Relaxed structures: YTaO4

Films of YTaO4 with (001) faces were cut to different thicknesses. Each has the bulk's composition, and bare surfaces. Indices refer to the conventional cell of the ordered crystal (P21/c). The in-plane lattice was held at the bulk's, and all atoms relaxed.

The (001) surface of YTaO4 (P21/c), 3.8 Å film, relaxed in PBE (VASP):
12
Lattice="7.6098 0 0 0 5.3481 0 0 0 15.8127" pbc="T T F"
O 6.736 2.131 6.282
O 3.454 5.15 7.046
Y 5.335 3.751 7.056
O 0.563 5.005 7.29
O 3.473 2.669 7.408
Ta 7.208 1.364 7.881
Ta 2.104 4.038 7.932
O 5.839 5.343 8.405
O 1.139 2.331 8.522
Y 3.977 1.077 8.757
O 5.858 2.476 8.767
O 2.576 4.805 9.53

The (001) surface of YTaO4 (P21/c), 7.5 Å film, relaxed in PBE (VASP):
24
Lattice="7.6098 0 0 0 5.3481 0 0 0 19.5707" pbc="T T F"
O 6.583 1.987 6.404
O 3.303 5.186 6.934
Y 5.435 3.82 7.051
O 0.32 4.823 7.273
O 3.633 2.745 7.458
Ta 2.069 3.998 7.714
Ta 7.191 1.292 8.006
O 1.309 2.145 8.199
O 5.613 0.085 8.524
Y 3.688 1.149 8.942
O 6.149 2.732 8.885
O 2.306 4.69 9.412
O 7.574 0.658 10.159
Y 6.192 4.199 10.629
O 3.731 2.616 10.686
O 4.267 5.263 11.046
O 0.962 3.203 11.372
Ta 2.689 4.056 11.565
Ta 0.201 1.35 11.857
O 6.247 2.603 12.113
O 1.95 0.526 12.298
Y 4.444 1.529 12.519
O 6.577 0.162 12.637
O 3.297 3.361 13.167

The (001) surface of YTaO4 (P21/c), 11.3 Å film, relaxed in PBE (VASP):
36
Lattice="7.6098 0 0 0 5.3481 0 0 0 23.3287" pbc="T T F"
O 6.529 1.971 6.427
O 3.324 5.178 6.89
Y 5.364 3.79 7.029
O 0.319 4.865 7.264
O 3.55 2.725 7.44
Ta 2.06 4.044 7.695
Ta 7.165 1.284 8.033
O 1.201 2.252 8.204
O 5.609 0.001 8.537
O 5.963 2.65 8.886
Y 3.798 1.194 8.979
O 2.334 4.777 9.386
O 7.493 0.736 10.17
Y 6.215 4.178 10.591
O 3.645 2.619 10.699
O 4.311 5.228 11.133
O 0.856 3.254 11.214
Ta 2.632 4.088 11.419
Ta 0.206 1.414 11.91
O 1.982 0.58 12.115
O 6.136 2.554 12.195
O 6.803 5.294 12.63
Y 4.232 1.503 12.738
O 2.954 3.41 13.159
O 0.504 2.103 13.943
Y 6.649 3.868 14.35
O 4.485 5.324 14.443
O 4.838 2.675 14.791
O 1.637 4.926 15.124
Ta 3.283 3.958 15.296
Ta 0.778 1.37 15.634
O 6.898 0.051 15.889
O 2.519 2.191 16.065
Y 5.083 1.116 16.3
O 7.123 2.504 16.439
O 3.918 4.645 16.901
